Relaxed structures: MgCd3Hg4Te8

One point defect at a time was put into MgCd3Hg4Te8: Cd vacancy (site 3 of 3); Te vacancy (site 6 of 8). The perfect cell has 32 atoms. Its lattice was held, and the atoms relaxed.

MgCd3Hg4Te8 (Pm), relaxed in r2SCAN:
{"group": "Pm", "cell": {"a": 8.0, "b": 4.636, "c": 15.195, "beta": 90.01}, "sites": [["Cd", "1a", 0.33, 0, 0.0007], ["Cd", "1a", 0.3334, 0, 0.4983], ["Cd", "1a", 0.6675, 0, 0.7499], ["Hg", "1a", 0.6664, 0, 0.25], ["Hg", "1b", 0.1682, 0.5, 0.7494], ["Hg", "1b", 0.8331, 0.5, 0.4991], ["Hg", "1b", 0.8334, 0.5, 0.9998], ["Mg", "1b", 0.1683, 0.5, 0.2505], ["Te", "1a", 0.3283, 0, 0.3112], ["Te", "1a", 0.3341, 0, 0.8138], ["Te", "1a", 0.6654, 0, 0.0625], ["Te", "1a", 0.6662, 0, 0.5627], ["Te", "1b", 0.1671, 0.5, 0.0657], ["Te", "1b", 0.1683, 0.5, 0.5621], ["Te", "1b", 0.8336, 0.5, 0.8124], ["Te", "1b", 0.8365, 0.5, 0.3118]]}

MgCd3Hg4Te8 (Pm), relaxed in PBEsol:
{"group": "Pm", "cell": {"a": 7.926, "b": 4.593, "c": 15.048, "beta": 90.04}, "sites": [["Cd", "1a", 0.3306, 0, 0.0004], ["Cd", "1a", 0.3336, 0, 0.4988], ["Cd", "1a", 0.6674, 0, 0.75], ["Hg", "1a", 0.6667, 0, 0.2499], ["Hg", "1b", 0.168, 0.5, 0.7495], ["Hg", "1b", 0.8329, 0.5, 0.9997], ["Hg", "1b", 0.8331, 0.5, 0.4996], ["Mg", "1b", 0.1681, 0.5, 0.2505], ["Te", "1a", 0.33, 0, 0.3118], ["Te", "1a", 0.3341, 0, 0.8135], ["Te", "1a", 0.6654, 0, 0.0624], ["Te", "1a", 0.6664, 0, 0.5629], ["Te", "1b", 0.167, 0.5, 0.0645], ["Te", "1b", 0.1683, 0.5, 0.5622], ["Te", "1b", 0.8334, 0.5, 0.8123], ["Te", "1b", 0.835, 0.5, 0.3122]]}

MgCd3Hg4Te8 (Pm), relaxed in r2SCAN+rVV10:
{"group": "Pm", "cell": {"a": 7.945, "b": 4.605, "c": 15.106, "beta": 90.01}, "sites": [["Cd", "1a", 0.3296, 0, 0.0004], ["Cd", "1a", 0.3336, 0, 0.4985], ["Cd", "1a", 0.6678, 0, 0.75], ["Hg", "1a", 0.6665, 0, 0.2497], ["Hg", "1b", 0.1682, 0.5, 0.7492], ["Hg", "1b", 0.8328, 0.5, 0.4988], ["Hg", "1b", 0.8334, 0.5, 0.9998], ["Mg", "1b", 0.1686, 0.5, 0.2506], ["Te", "1a", 0.3287, 0, 0.3115], ["Te", "1a", 0.3341, 0, 0.8137], ["Te", "1a", 0.6652, 0, 0.0625], ["Te", "1a", 0.6665, 0, 0.5629], ["Te", "1b", 0.1669, 0.5, 0.0658], ["Te", "1b", 0.1681, 0.5, 0.5622], ["Te", "1b", 0.8338, 0.5, 0.8126], ["Te", "1b", 0.8364, 0.5, 0.3118]]}

A neutral Cd vacancy (site 3 of 3) in MgCd3Hg4Te8 (Pm), 32-atom cell, relaxed in r2SCAN:
31
Lattice="-8.0001 -4.6357 0.0007 8.0001 -4.6357 -0.0007 -0.0012 4.6357 15.1947" pbc="T T T"
Hg 1.329 -6.983 0.017
Cd 5.318 -4.636 0.01
Hg 1.329 -2.288 0.017
Te -2.653 -4.636 2.836
Te 1.326 -6.96 2.871
Te 5.336 -4.636 2.862
Te 1.326 -2.312 2.871
Cd -5.323 -4.636 3.896
Cd 2.665 -4.636 3.88
Hg -1.336 -6.97 3.969
Hg -1.336 -2.302 3.969
Te 2.641 -4.636 6.711
Te -1.437 -2.469 6.735
Te 6.563 -2.167 6.734
Te 2.861 0 6.706
Hg -6.741 -2.464 7.521
Hg 1.259 -2.172 7.521
Cd -2.596 0 7.557
Te -2.577 -4.636 10.222
Te 1.303 -2.265 10.423
Te -2.603 0 10.443
Te 1.303 2.265 10.423
Hg -5.352 0 11.212
Mg -1.386 -2.396 11.371
Hg 2.896 0 11.352
Mg -1.386 2.396 11.371
Te -1.354 -2.325 14.209
Te -5.34 0 14.162
Te 2.642 0 14.227
Te -1.354 2.325 14.209
Cd -2.677 0 15.191

A neutral Cd vacancy (site 3 of 3) in MgCd3Hg4Te8 (Pm), 32-atom cell, relaxed in PBEsol:
31
Lattice="-7.9259 -4.5934 0.0031 7.9259 -4.5934 -0.0031 -0.0059 4.5934 15.0484" pbc="T T T"
Hg 1.321 -6.911 0.022
Cd 5.274 -4.593 0.033
Hg 1.321 -2.275 0.022
Te 1.311 -6.899 2.85
Te -2.633 -4.593 2.808
Te 1.311 -2.288 2.85
Te 5.291 -4.593 2.855
Cd 2.637 -4.593 3.839
Hg -1.328 -6.892 3.938
Cd -5.274 -4.593 3.876
Hg -1.328 -2.295 3.938
Te 2.622 -4.593 6.645
Te -1.434 -2.474 6.69
Te 6.492 -2.12 6.687
Te 2.859 0 6.658
Hg -6.672 -2.431 7.446
Hg 1.254 -2.162 7.443
Cd -2.558 0 7.47
Te -2.595 -4.593 10.029
Te 1.295 -2.248 10.315
Te -2.59 0 10.329
Te 1.295 2.248 10.315
Hg -5.299 0 11.129
Mg -1.391 -2.399 11.246
Hg 2.851 0 11.241
Mg -1.391 2.399 11.246
Te -5.296 0 14.03
Te -1.344 -2.309 14.079
Te 2.625 0 14.086
Te -1.344 2.309 14.079
Cd -2.655 0 15.04

A neutral Cd vacancy (site 3 of 3) in MgCd3Hg4Te8 (Pm), 32-atom cell, relaxed in r2SCAN+rVV10:
31
Lattice="-7.9447 -4.605 0.0005 7.9447 -4.605 -0.0005 -0.0009 4.605 15.1065" pbc="T T T"
Hg 1.323 -6.945 0.027
Cd 5.28 -4.605 0.027
Hg 1.323 -2.265 0.027
Te -2.632 -4.605 2.807
Te 1.315 -6.918 2.862
Te 5.302 -4.605 2.86
Te 1.315 -2.292 2.862
Cd -5.277 -4.605 3.89
Cd 2.643 -4.605 3.867
Hg -1.331 -6.914 3.961
Hg -1.331 -2.296 3.961
Te 2.618 -4.605 6.682
Te -1.445 -2.486 6.713
Te 6.499 -2.119 6.713
Te 2.886 0 6.687
Hg -6.701 -2.462 7.463
Hg 1.244 -2.143 7.462
Cd -2.568 0 7.5
Te -2.565 -4.605 10.11
Te 1.295 -2.24 10.356
Te -2.581 0 10.376
Te 1.295 2.24 10.356
Hg -5.317 0 11.123
Mg -1.38 -2.391 11.298
Hg 2.888 0 11.298
Mg -1.38 2.391 11.298
Te -1.343 -2.315 14.122
Te -5.304 0 14.06
Te 2.622 0 14.149
Te -1.343 2.315 14.122
Cd -2.659 0 15.091

A neutral Te vacancy (site 6 of 8) in MgCd3Hg4Te8 (Pm), 32-atom cell, relaxed in r2SCAN:
31
Lattice="-8.0001 -4.6357 0.0007 8.0001 -4.6357 -0.0007 -0.0012 4.6357 15.1947" pbc="T T T"
Hg 1.335 -6.918 0.031
Hg 1.335 -2.353 0.031
Te 5.228 -4.636 2.806
Te 1.254 -6.862 2.894
Te -2.647 -4.636 2.858
Te 1.254 -2.409 2.894
Cd -5.412 -4.636 3.14
Hg -1.444 -7.035 3.902
Hg -1.444 -2.236 3.902
Cd 2.681 -4.636 4.09
Te 6.67 -2.471 6.702
Te -1.33 -2.165 6.703
Te 2.324 -4.636 6.836
Hg 1.508 -1.4 7.491
Hg 1.508 1.4 7.491
Cd -3.015 0 7.626
Cd -1.866 -4.636 7.854
Te 1.331 -2.359 10.348
Te 1.331 2.359 10.348
Te -2.578 0 10.468
Te 5.303 0 10.513
Mg -1.305 -2.351 11.349
Mg -1.305 2.351 11.349
Hg -5.26 0 11.392
Hg 2.36 0 11.435
Te -1.317 -2.303 14.182
Te -1.317 2.303 14.182
Te -5.343 0 14.273
Te 2.705 0 14.251
Cd 5.408 0 15.142
Cd -2.642 0 15.184

A neutral Te vacancy (site 6 of 8) in MgCd3Hg4Te8 (Pm), 32-atom cell, relaxed in PBEsol:
31
Lattice="-7.9259 -4.5934 0.0031 7.9259 -4.5934 -0.0031 -0.0059 4.5934 15.0484" pbc="T T T"
Hg 1.323 -6.857 0.03
Hg 1.323 -2.33 0.03
Te -2.626 -4.593 2.832
Te 5.17 -4.593 2.794
Te 1.241 -6.79 2.867
Te 1.241 -2.396 2.867
Cd -5.371 -4.593 3.123
Hg -1.427 -6.963 3.858
Hg -1.427 -2.224 3.858
Cd 2.649 -4.593 4.066
Te 6.609 -2.46 6.64
Te -1.317 -2.133 6.643
Te 2.258 -4.593 6.793
Hg 1.474 -1.402 7.413
Hg 1.474 1.402 7.413
Cd -3.011 0 7.543
Cd -1.856 -4.593 7.771
Te 1.343 -2.336 10.226
Te 1.343 2.336 10.226
Te -2.564 0 10.352
Te 5.248 0 10.413
Mg -1.275 -2.323 11.237
Mg -1.275 2.323 11.237
Hg -5.214 0 11.289
Hg 2.396 0 11.304
Te -1.313 -2.286 14.062
Te -5.299 0 14.136
Te 2.671 0 14.107
Te -1.313 2.286 14.062
Cd -2.626 0 15.04
Cd 5.337 0 15.01

A neutral Te vacancy (site 6 of 8) in MgCd3Hg4Te8 (Pm), 32-atom cell, relaxed in r2SCAN+rVV10:
31
Lattice="-7.9447 -4.605 0.0005 7.9447 -4.605 -0.0005 -0.0009 4.605 15.1065" pbc="T T T"
Hg 1.334 -6.877 0.053
Hg 1.334 -2.333 0.053
Te 5.186 -4.605 2.777
Te 1.237 -6.816 2.896
Te -2.631 -4.605 2.855
Te 1.237 -2.394 2.896
Cd -5.381 -4.605 3.192
Hg -1.45 -6.994 3.896
Hg -1.45 -2.216 3.896
Cd 2.664 -4.605 4.068
Te 6.649 -2.467 6.677
Te -1.296 -2.138 6.678
Te 2.293 -4.605 6.806
Hg -6.378 -3.206 7.395
Hg 1.566 -1.399 7.394
Cd -2.994 0 7.592
Cd -1.856 -4.605 7.807
Te 1.316 -2.348 10.247
Te 1.316 2.348 10.247
Te -2.565 0 10.414
Te 5.22 0 10.446
Mg -1.302 -2.348 11.27
Hg -5.241 0 11.322
Mg -1.302 2.348 11.27
Hg 2.295 0 11.376
Te -1.298 -2.282 14.094
Te -1.298 2.282 14.094
Te -5.309 0 14.185
Te 2.684 0 14.169
Cd 5.38 0 15.037
Cd -2.628 0 15.104
